Relaxed structures: W4MoSi10

Films of W4MoSi10 were cut with (001) or (100) faces. Each has the bulk's composition, and bare surfaces. Indices refer to the conventional cell of the ordered crystal (C2/m). On the tetragonal axes of the simpler crystal in which Mo and W aren't told apart, (001) is of the type {101} and (100) is of the type {104}. The in-plane lattice was held at the bulk's, and all atoms relaxed.

W4MoSi10 (C2/m), relaxed in PBEsol (Quantum ESPRESSO):
{"group": "C2/m", "cell": {"a": 8.443, "b": 3.2, "c": 14.992, "beta": 99.15}, "sites": [["Mo", "2a", 0, 0, 0], ["Si", "4i", 0.0328, 0.5, 0.8676], ["Si", "4i", 0.068, 0, 0.7336], ["Si", "4i", 0.1324, 0, 0.4668], ["Si", "4i", 0.1674, 0.5, 0.333], ["Si", "4i", 0.2318, 0.5, 0.0666], ["W", "4i", 0.1001, 0.5, 0.6001], ["W", "4i", 0.1998, 0, 0.1998]]}

The (001) surface of W4MoSi10 (C2/m), 14.8 Å film, relaxed in r2SCAN (VASP):
15
Lattice="3.2117 0 0 -1.6059 4.2208 0 0 0 26.8422" pbc="T T F"
Si 0 2.313 6.603
W 1.606 0.545 7.556
Si 1.606 2.989 8.43
Si 0 1.178 9.446
W 0 3.591 10.468
Si 1.606 1.783 11.448
Si 1.606 4.184 12.427
Mo 0 2.386 13.421
Si 1.606 0.587 14.415
Si 1.606 2.988 15.394
W 0 1.18 16.374
Si 0 3.593 17.396
Si 1.606 1.782 18.412
W 0 0.005 19.286
Si 0 2.458 20.239

The (001) surface of W4MoSi10 (C2/m), 14.8 Å film, relaxed in PBEsol (Quantum ESPRESSO):
15
Lattice="3.2002 0 0 -1.6001 4.2213 0 0 0 26.8422" pbc="T T F"
Si 0 2.298 6.612
W 1.6 0.525 7.574
Si 1.6 2.97 8.446
Si 0 1.165 9.464
W 0 3.581 10.48
Si 1.6 1.775 11.455
Si 1.6 4.182 12.434
Mo 0 2.386 13.421
Si 1.6 0.589 14.408
Si 1.6 2.997 15.387
W 0 1.191 16.362
Si 0 3.606 17.379
Si 1.6 1.801 18.396
W 0 0.026 19.268
Si 0 2.473 20.231

The (100) surface of W4MoSi10 (C2/m), 8.3 Å film, relaxed in r2SCAN (VASP):
30
Lattice="15.0338 0 0 0 3.2117 0 0 0 21.0465" pbc="T T F"
Si 1.517 0 6.591
W 3.436 1.606 6.906
Si 5.398 0 7.085
Si 7.565 1.606 7.273
W 9.551 0 7.72
Si 11.513 1.606 7.887
Si 13.655 0 8.113
Mo 0.695 1.606 8.443
Si 2.744 0 8.772
Si 4.791 1.606 9.016
W 6.839 0 9.228
Si 8.896 1.606 9.545
Si 10.914 0 9.819
W 12.968 1.606 10.054
Si 0.004 0 10.341
Si 2.018 1.606 10.705
W 4.087 0 10.992
Si 6.141 1.606 11.228
Si 8.159 0 11.501
W 10.216 1.606 11.819
Si 12.264 0 12.03
Si 14.311 1.606 12.274
Mo 1.327 0 12.603
Si 3.4 1.606 12.934
Si 5.542 0 13.159
W 7.504 1.606 13.326
Si 9.491 0 13.774
Si 11.657 1.606 13.962
W 13.619 0 14.141
Si 0.504 1.606 14.456

The (100) surface of W4MoSi10 (C2/m), 8.3 Å film, relaxed in PBEsol (Quantum ESPRESSO):
30
Lattice="14.9918 0 0 0 3.2002 0 0 0 21.0465" pbc="T T F"
Si 1.467 0 6.598
W 3.393 1.6 6.912
Si 5.364 0 7.07
Si 7.512 1.6 7.259
W 9.497 0 7.722
Si 11.481 1.6 7.86
Si 13.609 0 8.079
Mo 0.681 1.6 8.45
Si 2.72 0 8.781
Si 4.766 1.6 9.014
W 6.812 0 9.228
Si 8.861 1.6 9.553
Si 10.889 0 9.807
W 12.932 1.6 10.045
Si 0 0 10.338
Si 2.015 1.6 10.709
W 4.075 0 11.001
Si 6.118 1.6 11.24
Si 8.147 0 11.494
W 10.196 1.6 11.818
Si 12.241 0 12.032
Si 14.287 1.6 12.265
Mo 1.334 0 12.597
Si 3.399 1.6 12.968
Si 5.527 0 13.187
W 7.51 1.6 13.324
Si 9.495 0 13.788
Si 11.643 1.6 13.976
W 13.615 0 14.135
Si 0.549 1.6 14.448
